Relaxed structures: HfZr2NbN4

A uniaxial stress strained HfZr2NbN4 along [0001]. Positive strain is tensile. The atoms and the rest of the lattice relaxed, so that the only stress is the imposed one.

HfZr2NbN4 (R3m), relaxed in r2SCAN (VASP):
{"group": "R3m", "cell": {"a": 3.208, "c": 31.391}, "sites": [["Hf", "3a", 0, 0, 0.2518], ["N", "3a", 0, 0, 0.1237], ["N", "3a", 0, 0, 0.3744], ["N", "3a", 0, 0, 0.6234], ["N", "3a", 0, 0, 0.8784], ["Nb", "3a", 0, 0, 0.9999], ["Zr", "3a", 0, 0, 0.5001], ["Zr", "3a", 0, 0, 0.7485]]}

HfZr2NbN4 (R3m), -1.5% uniaxial strain along [0001], relaxed in PBEsol (VASP):
{"group": "R3m", "cell": {"a": 3.195, "c": 30.622}, "sites": [["Hf", "3a", 0, 0, 0.748], ["N", "3a", 0, 0, 0.1221], ["N", "3a", 0, 0, 0.3748], ["N", "3a", 0, 0, 0.6271], ["N", "3a", 0, 0, 0.8761], ["Nb", "3a", 0, 0, 0.0002], ["Zr", "3a", 0, 0, 0.2518], ["Zr", "3a", 0, 0, 0.4998]]}

HfZr2NbN4 (R3m), -1.5% uniaxial strain along [0001], relaxed in r2SCAN (VASP):
{"group": "R3m", "cell": {"a": 3.223, "c": 30.92}, "sites": [["Hf", "3a", 0, 0, 0.2519], ["N", "3a", 0, 0, 0.1238], ["N", "3a", 0, 0, 0.3743], ["N", "3a", 0, 0, 0.6235], ["N", "3a", 0, 0, 0.8782], ["Nb", "3a", 0, 0, 0.9999], ["Zr", "3a", 0, 0, 0.5001], ["Zr", "3a", 0, 0, 0.7483]]}

HfZr2NbN4 (R3m), -0.75% uniaxial strain along [0001], relaxed in PBEsol (VASP):
{"group": "R3m", "cell": {"a": 3.188, "c": 30.855}, "sites": [["Hf", "3a", 0, 0, 0.252], ["N", "3a", 0, 0, 0.1239], ["N", "3a", 0, 0, 0.3729], ["N", "3a", 0, 0, 0.6251], ["N", "3a", 0, 0, 0.8779], ["Nb", "3a", 0, 0, 0.9998], ["Zr", "3a", 0, 0, 0.5002], ["Zr", "3a", 0, 0, 0.7482]]}

HfZr2NbN4 (R3m), -0.75% uniaxial strain along [0001], relaxed in r2SCAN (VASP):
{"group": "R3m", "cell": {"a": 3.215, "c": 31.156}, "sites": [["Hf", "3a", 0, 0, 0.2519], ["N", "3a", 0, 0, 0.1237], ["N", "3a", 0, 0, 0.3743], ["N", "3a", 0, 0, 0.6234], ["N", "3a", 0, 0, 0.8783], ["Nb", "3a", 0, 0, 0.9999], ["Zr", "3a", 0, 0, 0.5001], ["Zr", "3a", 0, 0, 0.7484]]}

HfZr2NbN4 (R3m), +0.75% uniaxial strain along [0001], relaxed in PBEsol (VASP):
{"group": "R3m", "cell": {"a": 3.173, "c": 31.322}, "sites": [["Hf", "3a", 0, 0, 0.2519], ["N", "3a", 0, 0, 0.1238], ["N", "3a", 0, 0, 0.3729], ["N", "3a", 0, 0, 0.6251], ["N", "3a", 0, 0, 0.878], ["Nb", "3a", 0, 0, 0.9998], ["Zr", "3a", 0, 0, 0.5002], ["Zr", "3a", 0, 0, 0.7483]]}

HfZr2NbN4 (R3m), +0.75% uniaxial strain along [0001], relaxed in r2SCAN (VASP):
{"group": "R3m", "cell": {"a": 3.2, "c": 31.626}, "sites": [["Hf", "3a", 0, 0, 0.7482], ["N", "3a", 0, 0, 0.1215], ["N", "3a", 0, 0, 0.3767], ["N", "3a", 0, 0, 0.6256], ["N", "3a", 0, 0, 0.8764], ["Nb", "3a", 0, 0, 0.0001], ["Zr", "3a", 0, 0, 0.2514], ["Zr", "3a", 0, 0, 0.5]]}

HfZr2NbN4 (R3m), +1.5% uniaxial strain along [0001], relaxed in PBEsol (VASP):
{"group": "R3m", "cell": {"a": 3.165, "c": 31.555}, "sites": [["Hf", "3a", 0, 0, 0.7482], ["N", "3a", 0, 0, 0.1219], ["N", "3a", 0, 0, 0.375], ["N", "3a", 0, 0, 0.6271], ["N", "3a", 0, 0, 0.8762], ["Nb", "3a", 0, 0, 0.0002], ["Zr", "3a", 0, 0, 0.2516], ["Zr", "3a", 0, 0, 0.4998]]}

HfZr2NbN4 (R3m), +1.5% uniaxial strain along [0001], relaxed in r2SCAN (VASP):
{"group": "R3m", "cell": {"a": 3.193, "c": 31.862}, "sites": [["Hf", "3a", 0, 0, 0.2517], ["N", "3a", 0, 0, 0.1236], ["N", "3a", 0, 0, 0.3745], ["N", "3a", 0, 0, 0.6232], ["N", "3a", 0, 0, 0.8785], ["Nb", "3a", 0, 0, 0.9998], ["Zr", "3a", 0, 0, 0.5], ["Zr", "3a", 0, 0, 0.7486]]}

HfZr2NbN4 (R3m), +1.5% uniaxial strain along [0001], other dimensions held, relaxed in PBEsol (VASP):
{"group": "R3m", "cell": {"a": 3.18, "c": 31.555}, "sites": [["Hf", "3a", 0, 0, 0.7481], ["N", "3a", 0, 0, 0.1219], ["N", "3a", 0, 0, 0.375], ["N", "3a", 0, 0, 0.627], ["N", "3a", 0, 0, 0.8762], ["Nb", "3a", 0, 0, 0.0002], ["Zr", "3a", 0, 0, 0.2517], ["Zr", "3a", 0, 0, 0.4999]]}

HfZr2NbN4 (R3m), +1.5% uniaxial strain along [0001], other dimensions held, relaxed in r2SCAN (VASP):
{"group": "R3m", "cell": {"a": 3.208, "c": 31.862}, "sites": [["Hf", "3a", 0, 0, 0.2518], ["N", "3a", 0, 0, 0.1235], ["N", "3a", 0, 0, 0.3745], ["N", "3a", 0, 0, 0.6231], ["N", "3a", 0, 0, 0.8786], ["Nb", "3a", 0, 0, 0.9999], ["Zr", "3a", 0, 0, 0.5], ["Zr", "3a", 0, 0, 0.7486]]}
